Relaxed structures: Rb2NiCl5

Films of Rb2NiCl5 with (100) faces were cut to different thicknesses. Each has the bulk's composition, and bare surfaces. Indices refer to the conventional cell of the ordered crystal (I4mm). The in-plane lattice was held at the bulk's, and all atoms relaxed.

Rb2NiCl5 (I4mm), spin-polarized, relaxed in HSE06:
{"group": "I4mm", "cell": {"a": 7.194, "c": 9.564}, "sites": [["Cl", "2a", 0, 0, 0.0165], ["Cl", "8c", 0.2154, 0.2154, 0.7463], ["Ni", "2a", 0, 0, 0.7764], ["Rb", "4b", 0, 0.5, 0.0007]]}

Rb2NiCl5 (I4mm), spin-polarized, relaxed in r2SCAN+rVV10:
{"group": "I4mm", "cell": {"a": 6.994, "c": 9.252}, "sites": [["Cl", "2a", 0, 0, 0.0231], ["Cl", "8c", 0.222, 0.222, 0.7459], ["Ni", "2a", 0, 0, 0.7762], ["Rb", "4b", 0, 0.5, 0.4983]]}

The (100) surface of Rb2NiCl5 (I4mm), 7.0 Å film, spin-polarized, relaxed in HSE06:
16
Lattice="7.1991 0 0 0 9.5452 0 0 0 19.5916" pbc="T T F"
Cl 2.055 7.377 6.62
Cl 5.144 7.377 6.62
Cl 3.6 4.627 7.883
Rb 0 4.929 7.858
Ni 3.6 6.926 8.112
Rb 0 9.273 8.4
Cl 2.051 7.048 9.718
Cl 5.148 7.048 9.718
Cl 1.549 2.275 9.874
Cl 5.65 2.275 9.874
Rb 3.6 4.501 11.191
Ni 0 2.153 11.479
Rb 3.6 0.156 11.733
Cl 0 9.399 11.709
Cl 1.544 2.604 12.972
Cl 5.655 2.604 12.972

The (100) surface of Rb2NiCl5 (I4mm), 7.0 Å film, spin-polarized, relaxed in PBEsol:
16
Lattice="7.0281 0 0 0 9.1898 0 0 0 19.5916" pbc="T T F"
Cl 1.984 7.041 6.645
Cl 5.044 7.041 6.645
Cl 3.514 4.4 7.988
Rb 0 4.736 7.979
Ni 3.514 6.678 8.149
Rb 0 8.988 8.327
Cl 1.979 6.843 9.731
Cl 5.049 6.843 9.731
Cl 1.535 2.249 9.861
Cl 5.493 2.249 9.861
Rb 3.514 4.393 11.265
Ni 0 2.083 11.443
Rb 3.514 0.142 11.612
Cl 0 8.995 11.604
Cl 1.53 2.446 12.947
Cl 5.498 2.446 12.947

The (100) surface of Rb2NiCl5 (I4mm), 7.0 Å film, spin-polarized, relaxed in r2SCAN:
16
Lattice="7.1009 0 0 0 9.3773 0 0 0 19.5916" pbc="T T F"
Cl 2.002 7.208 6.602
Cl 5.099 7.208 6.602
Cl 3.55 4.507 7.935
Rb 0 4.819 7.926
Ni 3.55 6.805 8.109
Rb 0 9.164 8.334
Cl 1.999 6.966 9.715
Cl 5.102 6.966 9.715
Cl 1.552 2.277 9.876
Cl 5.549 2.277 9.876
Rb 3.55 4.476 11.257
Ni 0 2.116 11.482
Rb 3.55 0.13 11.665
Cl 0 9.196 11.657
Cl 1.548 2.52 12.99
Cl 5.553 2.52 12.99

The (100) surface of Rb2NiCl5 (I4mm), 7.0 Å film, spin-polarized, relaxed in r2SCAN+rVV10:
16
Lattice="6.9887 0 0 0 9.2677 0 0 0 19.5916" pbc="T T F"
Cl 1.951 7.12 6.599
Cl 5.038 7.12 6.599
Cl 3.494 4.432 7.945
Rb 0 4.741 7.944
Ni 3.494 6.727 8.109
Rb 0 9.091 8.318
Cl 1.945 6.894 9.712
Cl 5.044 6.894 9.712
Cl 1.549 2.26 9.88
Cl 5.439 2.26 9.88
Rb 3.494 4.457 11.273
Ni 0 2.093 11.483
Rb 3.494 0.107 11.647
Cl 0 9.065 11.646
Cl 1.543 2.486 12.992
Cl 5.445 2.486 12.992

The (100) surface of Rb2NiCl5 (I4mm), 10.5 Å film, spin-polarized, relaxed in HSE06:
24
Lattice="7.1991 0 0 0 9.5452 0 0 0 23.1056" pbc="T T F"
Cl 2.051 7.336 6.497
Cl 5.148 7.336 6.497
Cl 3.6 4.606 7.89
Rb 0 4.954 7.862
Ni 3.6 6.913 7.996
Rb 0 9.333 8.258
Cl 2.048 7.088 9.587
Cl 5.151 7.088 9.587
Cl 1.543 2.421 9.992
Cl 5.656 2.421 9.992
Ni 0 2.146 11.553
Rb 3.6 4.719 11.553
Cl 0 9.389 11.553
Rb 3.6 9.481 11.553
Cl 1.543 2.421 13.114
Cl 5.656 2.421 13.114
Cl 2.048 7.088 13.518
Cl 5.151 7.088 13.518
Rb 0 9.333 14.848
Ni 3.6 6.913 15.11
Cl 3.6 4.606 15.215
Rb 0 4.954 15.244
Cl 2.051 7.336 16.609
Cl 5.148 7.336 16.609

The (100) surface of Rb2NiCl5 (I4mm), 10.5 Å film, spin-polarized, relaxed in PBEsol:
24
Lattice="7.0281 0 0 0 9.1898 0 0 0 23.1056" pbc="T T F"
Cl 1.979 7.009 6.582
Cl 5.049 7.009 6.582
Cl 3.514 4.38 8.038
Rb 0 4.75 8.005
Ni 3.514 6.664 8.086
Rb 0 9.028 8.279
Cl 1.977 6.859 9.656
Cl 5.051 6.859 9.656
Cl 1.534 2.346 10
Cl 5.495 2.346 10
Ni 0 2.081 11.553
Rb 3.514 4.567 11.553
Cl 0 8.998 11.553
Rb 3.514 9.185 11.553
Cl 1.534 2.346 13.106
Cl 5.495 2.346 13.106
Cl 1.977 6.859 13.449
Cl 5.051 6.859 13.449
Rb 0 9.028 14.826
Ni 3.514 6.664 15.02
Cl 3.514 4.38 15.067
Rb 0 4.75 15.1
Cl 1.979 7.009 16.524
Cl 5.049 7.009 16.524

The (100) surface of Rb2NiCl5 (I4mm), 10.5 Å film, spin-polarized, relaxed in r2SCAN:
24
Lattice="7.1009 0 0 0 9.3773 0 0 0 23.1056" pbc="T T F"
Cl 1.998 7.173 6.523
Cl 5.103 7.173 6.523
Rb 0 4.836 7.936
Cl 3.55 4.484 7.959
Ni 3.55 6.788 8.033
Rb 0 9.21 8.253
Cl 1.997 6.983 9.626
Cl 5.104 6.983 9.626
Cl 1.551 2.396 9.985
Cl 5.55 2.396 9.985
Ni 0 2.118 11.553
Rb 3.55 4.658 11.553
Cl 0 9.203 11.553
Rb 3.55 9.351 11.553
Cl 1.551 2.396 13.121
Cl 5.55 2.396 13.121
Cl 1.997 6.983 13.48
Cl 5.104 6.983 13.48
Rb 0 9.21 14.853
Cl 3.55 4.484 15.147
Ni 3.55 6.788 15.073
Rb 0 4.836 15.17
Cl 1.998 7.173 16.583
Cl 5.103 7.173 16.583

The (100) surface of Rb2NiCl5 (I4mm), 10.5 Å film, spin-polarized, relaxed in r2SCAN+rVV10:
24
Lattice="6.9887 0 0 0 9.2677 0 0 0 23.1056" pbc="T T F"
Cl 1.947 7.095 6.555
Cl 5.041 7.095 6.555
Cl 3.494 4.409 7.977
Rb 0 4.757 7.963
Ni 3.494 6.709 8.065
Rb 0 9.133 8.272
Cl 1.943 6.896 9.656
Cl 5.045 6.896 9.656
Cl 1.549 2.375 9.987
Cl 5.44 2.375 9.987
Ni 0 2.1 11.553
Rb 3.494 4.613 11.553
Cl 0 9.081 11.553
Rb 3.494 9.243 11.553
Cl 1.549 2.375 13.119
Cl 5.44 2.375 13.119
Cl 1.943 6.896 13.449
Cl 5.045 6.896 13.449
Rb 0 9.133 14.834
Ni 3.494 6.709 15.041
Cl 3.494 4.409 15.129
Rb 0 4.757 15.142
Cl 1.947 7.095 16.55
Cl 5.041 7.095 16.55

The (100) surface of Rb2NiCl5 (I4mm), 14.1 Å film, spin-polarized, relaxed in HSE06:
32
Lattice="7.1991 0 0 0 9.5452 0 0 0 26.6197" pbc="T T F"
Cl 2.053 7.339 6.483
Cl 5.146 7.339 6.483
Rb 0 4.946 7.81
Cl 3.6 4.614 7.87
Ni 3.6 6.918 7.984
Rb 0 9.316 8.247
Cl 2.047 7.087 9.576
Cl 5.152 7.087 9.576
Cl 1.546 2.368 9.87
Cl 5.653 2.368 9.87
Ni 0 2.14 11.437
Rb 3.6 4.735 11.453
Cl 0 9.389 11.569
Rb 3.6 9.519 11.551
Cl 1.546 2.476 12.976
Cl 5.653 2.476 12.976
Cl 2.054 7.249 13.644
Cl 5.145 7.249 13.644
Cl 3.6 4.616 15.051
Rb 0 4.747 15.068
Ni 3.6 6.912 15.183
Rb 0 9.508 15.167
Cl 2.053 7.141 16.75
Cl 5.146 7.141 16.75
Cl 1.553 2.314 17.043
Cl 5.646 2.314 17.043
Rb 3.6 4.543 18.372
Ni 0 2.146 18.636
Cl 0 9.387 18.749
Rb 3.6 0.174 18.81
Cl 1.547 2.566 20.137
Cl 5.652 2.566 20.137

The (100) surface of Rb2NiCl5 (I4mm), 14.1 Å film, spin-polarized, relaxed in PBEsol:
32
Lattice="7.0281 0 0 0 9.1898 0 0 0 26.6197" pbc="T T F"
Cl 1.981 7.01 6.598
Cl 5.047 7.01 6.598
Cl 3.514 4.384 8.05
Rb 0 4.745 8
Ni 3.514 6.667 8.104
Rb 0 9.017 8.292
Cl 1.976 6.86 9.674
Cl 5.052 6.86 9.674
Cl 1.536 2.319 9.947
Cl 5.492 2.319 9.947
Ni 0 2.072 11.497
Rb 3.514 4.59 11.539
Rb 3.514 0.006 11.579
Cl 0 8.99 11.589
Cl 1.536 2.361 13.037
Cl 5.492 2.361 13.037
Cl 1.978 6.956 13.583
Cl 5.05 6.956 13.583
Cl 3.514 4.395 15.031
Rb 0 4.601 15.041
Ni 3.514 6.667 15.122
Rb 0 9.185 15.081
Cl 1.978 6.914 16.673
Cl 5.05 6.914 16.673
Cl 1.538 2.265 16.945
Cl 5.49 2.265 16.945
Rb 3.514 4.422 18.328
Ni 0 2.072 18.516
Rb 3.514 0.151 18.62
Cl 0 8.979 18.57
Cl 1.533 2.415 20.022
Cl 5.495 2.415 20.022

The (100) surface of Rb2NiCl5 (I4mm), 14.1 Å film, spin-polarized, relaxed in r2SCAN:
32
Lattice="7.1009 0 0 0 9.3773 0 0 0 26.6197" pbc="T T F"
Cl 2 7.178 6.522
Cl 5.101 7.178 6.522
Rb 0 4.833 7.912
Cl 3.55 4.49 7.951
Ni 3.55 6.792 8.033
Rb 0 9.199 8.252
Cl 1.996 6.983 9.628
Cl 5.105 6.983 9.628
Cl 1.553 2.366 9.92
Cl 5.548 2.366 9.92
Ni 0 2.106 11.487
Rb 3.55 4.678 11.518
Cl 0 9.192 11.573
Rb 3.55 9.372 11.555
Cl 1.552 2.41 13.039
Cl 5.549 2.41 13.039
Cl 1.998 7.098 13.58
Cl 5.103 7.098 13.58
Cl 3.55 4.504 15.047
Rb 0 4.683 15.064
Ni 3.55 6.795 15.133
Rb 0 9.366 15.102
Cl 1.998 7.055 16.7
Cl 5.103 7.055 16.7
Cl 1.555 2.294 16.992
Cl 5.546 2.294 16.992
Rb 3.55 4.51 18.368
Ni 0 2.103 18.586
Rb 3.55 0.144 18.707
Cl 0 9.178 18.669
Cl 1.551 2.489 20.097
Cl 5.55 2.489 20.097

The (100) surface of Rb2NiCl5 (I4mm), 14.1 Å film, spin-polarized, relaxed in r2SCAN+rVV10:
32
Lattice="6.9887 0 0 0 9.2677 0 0 0 26.6197" pbc="T T F"
Cl 1.949 7.098 6.576
Cl 5.04 7.098 6.576
Cl 3.494 4.413 7.992
Rb 0 4.755 7.967
Ni 3.494 6.712 8.086
Rb 0 9.123 8.291
Cl 1.942 6.896 9.679
Cl 5.047 6.896 9.679
Cl 1.551 2.355 9.958
Cl 5.438 2.355 9.958
Ni 0 2.085 11.521
Rb 3.494 4.633 11.552
Cl 0 9.068 11.588
Rb 3.494 9.264 11.569
Cl 1.551 2.372 13.075
Cl 5.438 2.372 13.075
Cl 1.944 7.006 13.545
Cl 5.045 7.006 13.545
Cl 3.494 4.434 15.032
Rb 0 0 15.068
Rb 0 4.63 15.05
Ni 3.494 6.719 15.098
Cl 1.943 6.989 16.662
Cl 5.045 6.989 16.662
Cl 1.552 2.262 16.941
Cl 5.436 2.262 16.941
Rb 3.494 4.489 18.329
Ni 0 2.078 18.534
Cl 0 9.047 18.627
Rb 3.494 0.122 18.652
Cl 1.546 2.465 20.044
Cl 5.443 2.465 20.044

The (100) surface of Rb2NiCl5 (I4mm), 17.6 Å film, spin-polarized, relaxed in HSE06:
40
Lattice="7.1991 0 0 0 9.5452 0 0 0 30.1337" pbc="T T F"
Cl 2.052 7.336 6.443
Cl 5.147 7.336 6.443
Cl 3.6 4.612 7.841
Rb 0 4.949 7.785
Ni 3.6 6.918 7.943
Rb 0 9.321 8.212
Cl 2.047 7.091 9.535
Cl 5.152 7.091 9.535
Cl 1.545 2.382 9.86
Cl 5.654 2.382 9.86
Ni 0 2.143 11.426
Rb 3.6 4.737 11.436
Cl 0 9.392 11.533
Rb 3.6 9.514 11.497
Cl 1.547 2.464 12.97
Cl 5.652 2.464 12.97
Cl 2.05 7.188 13.521
Cl 5.149 7.188 13.521
Rb 0 0.004 15.067
Cl 3.6 4.599 15.067
Rb 0 4.781 15.067
Ni 3.6 6.897 15.067
Cl 2.05 7.188 16.613
Cl 5.149 7.188 16.613
Cl 1.547 2.464 17.164
Cl 5.652 2.464 17.164
Cl 0 9.392 18.6
Rb 3.6 9.514 18.637
Ni 0 2.143 18.708
Rb 3.6 4.737 18.698
Cl 1.545 2.382 20.273
Cl 5.654 2.382 20.273
Cl 2.047 7.091 20.599
Cl 5.152 7.091 20.599
Rb 0 9.321 21.922
Ni 3.6 6.918 22.19
Cl 3.6 4.612 22.293
Rb 0 4.949 22.349
Cl 2.052 7.336 23.691
Cl 5.147 7.336 23.691

The (100) surface of Rb2NiCl5 (I4mm), 17.6 Å film, spin-polarized, relaxed in PBEsol:
40
Lattice="7.0281 0 0 0 9.1898 0 0 0 30.1337" pbc="T T F"
Cl 1.981 7.011 6.592
Cl 5.048 7.011 6.592
Cl 3.514 4.384 8.044
Rb 0 4.746 7.999
Ni 3.514 6.666 8.097
Rb 0 9.019 8.292
Cl 1.976 6.859 9.667
Cl 5.052 6.859 9.667
Cl 1.535 2.324 9.957
Cl 5.493 2.324 9.957
Ni 0 2.075 11.509
Rb 3.514 4.585 11.539
Rb 3.514 0.003 11.568
Cl 0 8.993 11.59
Cl 1.537 2.361 13.05
Cl 5.491 2.361 13.05
Cl 1.975 6.924 13.53
Cl 5.053 6.924 13.53
Rb 0 0.027 15.067
Cl 3.514 4.378 15.067
Rb 0 4.611 15.067
Ni 3.514 6.653 15.067
Cl 1.975 6.924 16.604
Cl 5.053 6.924 16.604
Cl 1.537 2.361 17.084
Cl 5.491 2.361 17.084
Cl 0 8.993 18.544
Rb 3.514 0.003 18.565
Ni 0 2.075 18.625
Rb 3.514 4.585 18.595
Cl 1.535 2.324 20.177
Cl 5.493 2.324 20.177
Cl 1.976 6.859 20.466
Cl 5.052 6.859 20.466
Rb 0 9.019 21.842
Ni 3.514 6.666 22.037
Cl 3.514 4.384 22.09
Rb 0 4.746 22.135
Cl 1.981 7.011 23.542
Cl 5.048 7.011 23.542

The (100) surface of Rb2NiCl5 (I4mm), 17.6 Å film, spin-polarized, relaxed in r2SCAN:
40
Lattice="7.1009 0 0 0 9.3773 0 0 0 30.1337" pbc="T T F"
Cl 1.999 7.179 6.502
Cl 5.102 7.179 6.502
Cl 3.55 4.489 7.931
Rb 0 4.835 7.896
Ni 3.55 6.793 8.012
Rb 0 9.201 8.236
Cl 1.996 6.983 9.606
Cl 5.105 6.983 9.606
Cl 1.552 2.371 9.914
Cl 5.549 2.371 9.914
Ni 0 2.11 11.482
Rb 3.55 4.672 11.501
Rb 3.55 9.368 11.531
Cl 0 9.196 11.56
Cl 1.553 2.41 13.036
Cl 5.548 2.41 13.036
Cl 1.996 7.063 13.515
Cl 5.105 7.063 13.515
Rb 0 0.02 15.067
Cl 3.55 4.484 15.067
Rb 0 4.7 15.067
Ni 3.55 6.777 15.067
Cl 1.996 7.063 16.619
Cl 5.105 7.063 16.619
Cl 1.553 2.41 17.098
Cl 5.548 2.41 17.098
Rb 3.55 4.672 18.633
Cl 0 9.196 18.574
Rb 3.55 9.368 18.603
Ni 0 2.11 18.652
Cl 1.552 2.371 20.22
Cl 5.549 2.371 20.22
Cl 1.996 6.983 20.528
Cl 5.105 6.983 20.528
Rb 0 9.201 21.897
Ni 3.55 6.793 22.122
Cl 3.55 4.489 22.203
Rb 0 4.835 22.237
Cl 1.999 7.179 23.632
Cl 5.102 7.179 23.632

The (100) surface of Rb2NiCl5 (I4mm), 17.6 Å film, spin-polarized, relaxed in r2SCAN+rVV10:
40
Lattice="6.9887 0 0 0 9.2677 0 0 0 30.1337" pbc="T T F"
Cl 1.948 7.098 6.579
Cl 5.04 7.098 6.579
Cl 3.494 4.413 7.997
Rb 0 4.756 7.975
Ni 3.494 6.712 8.089
Rb 0 9.124 8.299
Cl 1.942 6.897 9.682
Cl 5.046 6.897 9.682
Cl 1.55 2.358 9.972
Cl 5.439 2.358 9.972
Ni 0 2.089 11.537
Rb 3.494 4.629 11.557
Cl 0 9.072 11.599
Rb 3.494 9.263 11.571
Cl 1.551 2.375 13.091
Cl 5.437 2.375 13.091
Cl 1.942 6.982 13.516
Cl 5.047 6.982 13.516
Rb 0 0.028 15.067
Cl 3.494 4.415 15.067
Rb 0 4.648 15.067
Ni 3.494 6.7 15.067
Cl 1.942 6.982 16.618
Cl 5.047 6.982 16.618
Cl 1.551 2.375 17.042
Cl 5.437 2.375 17.042
Cl 0 9.072 18.534
Ni 0 2.089 18.597
Rb 3.494 4.629 18.576
Rb 3.494 9.263 18.563
Cl 1.55 2.358 20.162
Cl 5.439 2.358 20.162
Cl 1.942 6.897 20.452
Cl 5.046 6.897 20.452
Rb 0 9.124 21.835
Ni 3.494 6.712 22.044
Cl 3.494 4.413 22.137
Rb 0 4.756 22.159
Cl 1.948 7.098 23.554
Cl 5.04 7.098 23.554
